Trigonal Cs2Al2BiAsH2 from first principles

This crystal was modelled from CsGaBiH (P3m1) by replacing Ga by Al, then making a 1 + 1 superlattice of Bi and As (0001) planes (on the ordered crystal's own axes).

Our DFT code relaxed the cell in HSE06, with our DFT code's soft PAW datasets, plane waves to 420 eV, Gaussian smearing of 0.02 eV. A copy was also relaxed with r2SCAN (our DFT code) and the machine-learned potential PET-MAD-S 1.6.

Computing times, on virtual CPUs of a shared AMD EPYC server
Method | k-points | One run
HSE06 (our DFT code) | 7×7×2 | 74 s on 2 CPUs
HSE06 (VASP) | 5×5×2 | not given
r2SCAN (our DFT code) | 7×7×2 | 39 s on 1 CPU
TPSS (VASP) | 7×7×2 | not given
HISS (our DFT code) | 5×5×2 | 87 s on 1 CPU
PET-MAD-S 1.6 | n/a | under 1 s on 1 CPU
One run is the wall time to compute the 8-atom cell from scratch, at fixed geometry with those k-points, plus any analysis of its bands, orbitals and charges, which differs between methods. Semilocal runs correct the energies, forces and stresses of HSE06 (VASP) and HISS (our DFT code) for a coarse k-mesh, and a single run's time leaves them out.

Spin-orbit coupling is left out of the properties listed below, though the crystal holds Bi. A review of the runs doubts the band gap from PBEsol (GPAW), AM05 (ABINIT) and TPSS (VASP), as the smearing may have much effect on the result.

The crystal is trigonal, P3m1 (No. 156), with a = 4.354 Å, c = 13.420 Å. Its sites are H 1c (2/3, 1/3, 0.0955), 1c (2/3, 1/3, 0.5755); Al 1c (2/3, 1/3, 0.2178), 1c (2/3, 1/3, 0.6983); Cs 1a (0, 0, 0.4780), 1a (0, 0, 0.9984); As 1b (1/3, 2/3, 0.2671); Bi 1b (1/3, 2/3, 0.7727).

Property | HSE06 | r2SCAN | PET-MAD-S 1.6
Band gap (eV) | 0.59 | 0.35 | n/a
Formation energy (eV/atom) | −0.396 | −0.444 | −0.443
Volume per atom (Å³) | 27.55 | 27.54 | 27.38
Bulk modulus (GPa) | n/a | n/a | 29

In HSE06 the gap is direct in this ordered cell; the valence edge is mainly Bi p; the conduction edge is mainly Al s and As s. The hybrid HISS in our DFT code disagrees on the band gap, giving 0.95 eV. AM05 in the program ABINIT disagrees on the band gap, giving 0.03 eV. RPA@r2SCAN in the program VASP has no result, as it didn't converge within the allowed steps.

At 0 K, PBEsol in the program GPAW finds no imaginary vibration at the zone centre.